Crystal record: TiFeO3 (R32)

The starting structure is that of Fe2O3 (R-3c), with half of the Fe replaced by Ti in one ordered arrangement.

We optimised the atoms and lattice with plane-wave PBE in VASP, keeping the symmetry. For comparison we relaxed it with the machine-learned potential MACE-MPA-0.

Computing times, on virtual CPUs of a shared server
Method | k-points | One run
PBE (VASP) | 7×7×7 | not given
r2SCAN (GPAW) | 7×7×7 | 8.1 min on 8 CPUs
MACE-MPA-0 | n/a | under 1 s on 1 CPU
One run is the wall time to compute the 10-atom cell from scratch, at fixed geometry with those k-points, plus any analysis of its bands, orbitals and charges, which differs between methods.

PBE often misses the gap of magnetic compounds like this one. Bulk TiFeO3 was computed with parallel spins. At its relaxed geometry under PBE, the lower of two antiparallel starts ends within 15 meV per magnetic atom, so the true order is left open.

The crystal is trigonal (R32). Its primitive cell in JSON:
{"lattice_angstrom": [[2.5572, 1.4764, 4.6446], [-2.5572, 1.4764, 4.6446], [0.0, -2.9528, 4.6446]], "species": ["O", "O", "O", "O", "O", "O", "Ti", "Ti", "Fe", "Fe"], "fractional": [[0.671, 0.0, 0.329], [0.329, 0.671, 0.0], [0.5, 0.2066, 0.7934], [0.2066, 0.7934, 0.5], [0.7934, 0.5, 0.2066], [0.0, 0.329, 0.671], [0.3999, 0.3999, 0.3999], [0.6001, 0.6001, 0.6001], [0.1015, 0.1015, 0.1015], [0.8985, 0.8985, 0.8985]]}

Property | PBE | MACE-MPA-0
Formation energy (eV/atom) | −2.192 | n/a
Spin moment per atom (μB) | 0.80 | n/a
Volume per atom (Å³) | 10.52 | 11.01
Bulk modulus (GPa) | n/a | 165

It has no band gap in PBE, and the states at the Fermi level are mainly Fe d. LDA in the program GPAW has no result, as it didn't converge within the allowed steps.

A sample of this composition has been made, with a cell that fits R-3 (quoted by Iida et al., 2022).

At 0 K, MACE-MPA-0 finds no imaginary vibration in a supercell of 80 atoms.